Computed properties of TiNb5CoNi5 (Imm2)

TiNb5CoNi5 was derived from TiNb5Co6 (Immm) by replacing 83.3% of the Co by Ni in an ordered pattern.

r2SCAN: meta-GGA DFT (VASP), gave the structure
PBEsol: plane-wave DFT (VASP), relaxed for itself
PET-OMat-S: machine-learned potential, relaxed for itself

Computing times, on virtual CPUs of a shared Intel Xeon server
Method | k-points | One run
r2SCAN (VASP) | 7×7×7 | not given
r2SCAN (GPAW) | 7×7×7 | 26 min on 8 CPUs
PBEsol (VASP) | 7×7×7 | not given
PET-OMat-S | n/a | under 1 s on 1 CPU
One run is the wall time to compute the 12-atom cell from scratch, at fixed geometry with those k-points, plus any analysis of its bands, orbitals and charges, which differs between methods.

A machine-learned potential finds that this structure, once disturbed, distorts and gains at least 12 meV per atom. The properties listed below are for a state with no moment on Co or Ni. The density of states is a broadened average over interpolated bands, and can be 20% or more from the value at the Fermi level itself.

The crystal is orthorhombic, Imm2 (No. 44), with a = 4.240 Å, b = 12.071 Å, c = 6.557 Å. Its sites are Ti 2a (0, 0, 0.999); Ni 2b (1/2, 0, 0.199), 4d (0, 0.1636, 0.789), 4d (0, 0.1652, 0.209); Co 2b (0, 1/2, 0.302); Nb 2a (0, 0, 0.501), 4d (0, 0.3607, 0.002), 4d (0, 0.3084, 0.499).

At 0 K, PET-OMat-S finds it unstable, with imaginary vibration at the zone centre (down to 79i cm⁻¹).

Method | Formation energy (eV/atom) | Volume per atom (Å³) | Density of states within 0.4 eV of E_F (states/eV per atom)
r2SCAN | −0.158 | 13.98 | 0.97
PBEsol | −0.200 | 13.71 | 1.01
PET-OMat-S | −0.173 | 14.30 | n/a

It has no band gap in r2SCAN, and the states at the Fermi level are mainly Ni d and Nb d.